Relaxed structures: MoCoSi

Films of MoCoSi with (110) faces were cut to different thicknesses. Each has the bulk's composition, and bare surfaces. Indices refer to the conventional cell of the ordered crystal (F-43m). The in-plane lattice was held at the bulk's, and all atoms relaxed.

The (110) surface of MoCoSi (F-43m), 5.9 Å film, relaxed in PBE (VASP):
9
Lattice="5.5463 0 0 0 3.9218 0 0 0 16.9211" pbc="T T F"
Si 1.364 0 6.435
Mo 4.182 0 6.554
Co 2.818 1.961 6.642
Co 5.495 0 8.461
Mo 1.353 1.961 8.461
Si 4.155 1.961 8.461
Co 2.818 1.961 10.279
Mo 4.182 0 10.367
Si 1.364 0 10.486

The (110) surface of MoCoSi (F-43m), 7.8 Å film, relaxed in PBE (VASP):
12
Lattice="5.5463 0 0 0 3.9218 0 0 0 18.8816" pbc="T T F"
Si 1.349 0 6.393
Mo 4.206 0 6.569
Co 2.811 1.961 6.645
Mo 1.359 1.961 8.411
Co 5.529 0 8.489
Si 4.159 1.961 8.46
Si 1.386 0 10.421
Co 2.755 1.961 10.393
Mo 4.132 0 10.47
Co 0.037 0 12.237
Mo 1.433 1.961 12.313
Si 4.122 1.961 12.488
